Relaxed structures: HfMn3Zn8

In HfMn3Zn8, every Zn atom was replaced by Li, Mg or Ga. Each began in the structure of HfMn3Zn8, and the atoms and the lattice relaxed within its symmetry.

HfMn3Zn8 (P3m1), spin-polarized, relaxed in r2SCAN (VASP):
{"group": "P3m1", "cell": {"a": 5.012, "c": 8.159}, "sites": [["Hf", "1a", 0, 0, 0.9967], ["Mn", "1a", 0, 0, 0.3583], ["Mn", "1b", "1/3", "2/3", 0.4966], ["Mn", "1b", "1/3", "2/3", 0.8786], ["Zn", "1c", "2/3", "1/3", 0.4354], ["Zn", "1c", "2/3", "1/3", 0.9323], ["Zn", "3d", 0.0083, 0.5041, 0.187], ["Zn", "3d", 0.3238, 0.1619, 0.6818]]}

HfMn3Li8 (P3m1), spin-polarized, not the ground state, unstable to distortion according to a learned potential, relaxed in PBEsol (GPAW):
{"group": "P3m1", "cell": {"a": 5.172, "c": 8.133}, "sites": [["Hf", "1a", 0, 0, 0.0029], ["Li", "1c", "2/3", "1/3", 0.4266], ["Li", "1c", "2/3", "1/3", 0.9336], ["Li", "3d", 0.0189, 0.5095, 0.1928], ["Li", "3d", 0.3202, 0.1601, 0.674], ["Mn", "1a", 0, 0, 0.353], ["Mn", "1b", "1/3", "2/3", 0.5056], ["Mn", "1b", "1/3", "2/3", 0.8823]]}

HfMn3Mg8 (P3m1), spin-polarized, unstable to distortion according to a learned potential, relaxed in PBEsol (GPAW):
{"group": "P3m1", "cell": {"a": 5.551, "c": 8.96}, "sites": [["Hf", "1a", 0, 0, 0.0037], ["Mg", "1c", "2/3", "1/3", 0.4353], ["Mg", "1c", "2/3", "1/3", 0.9351], ["Mg", "3d", 0.0108, 0.5054, 0.187], ["Mg", "3d", 0.3222, 0.1611, 0.6838], ["Mn", "1a", 0, 0, 0.3299], ["Mn", "1b", "1/3", "2/3", 0.4881], ["Mn", "1b", "1/3", "2/3", 0.8998]]}

HfMn3Ga8 (P3m1), spin-polarized, unstable to distortion according to a learned potential, relaxed in PBEsol (GPAW):
{"group": "P3m1", "cell": {"a": 5.137, "c": 8.23}, "sites": [["Ga", "1c", "2/3", "1/3", 0.436], ["Ga", "1c", "2/3", "1/3", 0.9329], ["Ga", "3d", 0.0134, 0.5067, 0.1874], ["Ga", "3d", 0.3196, 0.1598, 0.6803], ["Hf", "1a", 0, 0, 0.9987], ["Mn", "1a", 0, 0, 0.3719], ["Mn", "1b", "1/3", "2/3", 0.5043], ["Mn", "1b", "1/3", "2/3", 0.8576]]}

HfMn3Li8 (P3m1), held on the lattice of HfMn3Zn8, spin-polarized, relaxed in r2SCAN (VASP):
{"group": "P3m1", "cell": {"a": 5.012, "c": 8.159}, "sites": [["Hf", "1a", 0, 0, 0.997], ["Li", "1c", "2/3", "1/3", 0.4299], ["Li", "1c", "2/3", "1/3", 0.9321], ["Li", "3d", 0.0161, 0.5081, 0.1906], ["Li", "3d", 0.3216, 0.1608, 0.6764], ["Mn", "1a", 0, 0, 0.3613], ["Mn", "1b", "1/3", "2/3", 0.5034], ["Mn", "1b", "1/3", "2/3", 0.8797]]}

HfMn3Li8 (P3m1), held on the lattice of HfMn3Zn8, spin-polarized, relaxed in PBEsol (GPAW):
{"group": "P3m1", "cell": {"a": 4.931, "c": 7.957}, "sites": [["Hf", "1a", 0, 0, 0], ["Li", "1c", "2/3", "1/3", 0.4275], ["Li", "1c", "2/3", "1/3", 0.9323], ["Li", "3d", 0.0181, 0.509, 0.1942], ["Li", "3d", 0.3217, 0.1609, 0.6735], ["Mn", "1a", 0, 0, 0.3575], ["Mn", "1b", "1/3", "2/3", 0.5043], ["Mn", "1b", "1/3", "2/3", 0.8797]]}
